Relaxed structures: Zn3SSeTe

In Zn3SSeTe, every Zn atom was replaced by Mg, Cd or Hg. Each began in the structure of Zn3SSeTe, and the atoms and the lattice relaxed within its symmetry.

Zn3SSeTe (P3m1), relaxed in PBEsol:
{"group": "P3m1", "cell": {"a": 4.022, "c": 19.749}, "sites": [["S", "1b", "1/3", "2/3", 0.549], ["S", "1c", "2/3", "1/3", 0.7], ["Se", "1a", 0, 0, 0.3917], ["Se", "1a", 0, 0, 0.8581], ["Te", "1b", "1/3", "2/3", 0.2189], ["Te", "1c", "2/3", "1/3", 0.0344], ["Zn", "1a", 0, 0, 0.5158], ["Zn", "1a", 0, 0, 0.981], ["Zn", "1b", "1/3", "2/3", 0.3513], ["Zn", "1b", "1/3", "2/3", 0.6668], ["Zn", "1c", "2/3", "1/3", 0.1656], ["Zn", "1c", "2/3", "1/3", 0.8176]]}

Mg3SSeTe (P3m1), relaxed in PBEsol:
{"group": "P3m1", "cell": {"a": 4.244, "c": 20.84}, "sites": [["Mg", "1a", 0, 0, 0.5171], ["Mg", "1a", 0, 0, 0.9778], ["Mg", "1b", "1/3", "2/3", 0.3556], ["Mg", "1b", "1/3", "2/3", 0.6663], ["Mg", "1c", "2/3", "1/3", 0.1667], ["Mg", "1c", "2/3", "1/3", 0.8156], ["S", "1b", "1/3", "2/3", 0.5489], ["S", "1c", "2/3", "1/3", 0.6982], ["Se", "1a", 0, 0, 0.3939], ["Se", "1a", 0, 0, 0.8545], ["Te", "1b", "1/3", "2/3", 0.2221], ["Te", "1c", "2/3", "1/3", 0.0334]]}

Mg3SSeTe (P3m1), relaxed in r2SCAN:
{"group": "P3m1", "cell": {"a": 4.257, "c": 20.901}, "sites": [["Mg", "1a", 0, 0, 0.5165], ["Mg", "1a", 0, 0, 0.9781], ["Mg", "1b", "1/3", "2/3", 0.3552], ["Mg", "1b", "1/3", "2/3", 0.6662], ["Mg", "1c", "2/3", "1/3", 0.1666], ["Mg", "1c", "2/3", "1/3", 0.8161], ["S", "1b", "1/3", "2/3", 0.5491], ["S", "1c", "2/3", "1/3", 0.6988], ["Se", "1a", 0, 0, 0.3936], ["Se", "1a", 0, 0, 0.855], ["Te", "1b", "1/3", "2/3", 0.2215], ["Te", "1c", "2/3", "1/3", 0.0333]]}

Cd3SSeTe (P3m1), relaxed in PBEsol:
{"group": "P3m1", "cell": {"a": 4.33, "c": 21.304}, "sites": [["Cd", "1a", 0, 0, 0.5158], ["Cd", "1a", 0, 0, 0.9809], ["Cd", "1b", "1/3", "2/3", 0.3517], ["Cd", "1b", "1/3", "2/3", 0.6668], ["Cd", "1c", "2/3", "1/3", 0.1656], ["Cd", "1c", "2/3", "1/3", 0.8176], ["S", "1b", "1/3", "2/3", 0.5479], ["S", "1c", "2/3", "1/3", 0.6992], ["Se", "1a", 0, 0, 0.3915], ["Se", "1a", 0, 0, 0.8581], ["Te", "1b", "1/3", "2/3", 0.2197], ["Te", "1c", "2/3", "1/3", 0.0351]]}

Hg3SSeTe (P3m1), relaxed in PBEsol:
{"group": "P3m1", "cell": {"a": 4.36, "c": 21.443}, "sites": [["Hg", "1a", 0, 0, 0.5155], ["Hg", "1a", 0, 0, 0.9821], ["Hg", "1b", "1/3", "2/3", 0.3498], ["Hg", "1b", "1/3", "2/3", 0.6671], ["Hg", "1c", "2/3", "1/3", 0.165], ["Hg", "1c", "2/3", "1/3", 0.8184], ["S", "1b", "1/3", "2/3", 0.5477], ["S", "1c", "2/3", "1/3", 0.6998], ["Se", "1a", 0, 0, 0.3907], ["Se", "1a", 0, 0, 0.8594], ["Te", "1b", "1/3", "2/3", 0.2188], ["Te", "1c", "2/3", "1/3", 0.0357]]}

Hg3SSeTe (P3m1), relaxed in r2SCAN:
{"group": "P3m1", "cell": {"a": 4.402, "c": 21.615}, "sites": [["Hg", "1a", 0, 0, 0.5155], ["Hg", "1a", 0, 0, 0.982], ["Hg", "1b", "1/3", "2/3", 0.35], ["Hg", "1b", "1/3", "2/3", 0.6671], ["Hg", "1c", "2/3", "1/3", 0.1651], ["Hg", "1c", "2/3", "1/3", 0.8185], ["S", "1b", "1/3", "2/3", 0.5477], ["S", "1c", "2/3", "1/3", 0.6997], ["Se", "1a", 0, 0, 0.3908], ["Se", "1a", 0, 0, 0.8593], ["Te", "1b", "1/3", "2/3", 0.2187], ["Te", "1c", "2/3", "1/3", 0.0355]]}
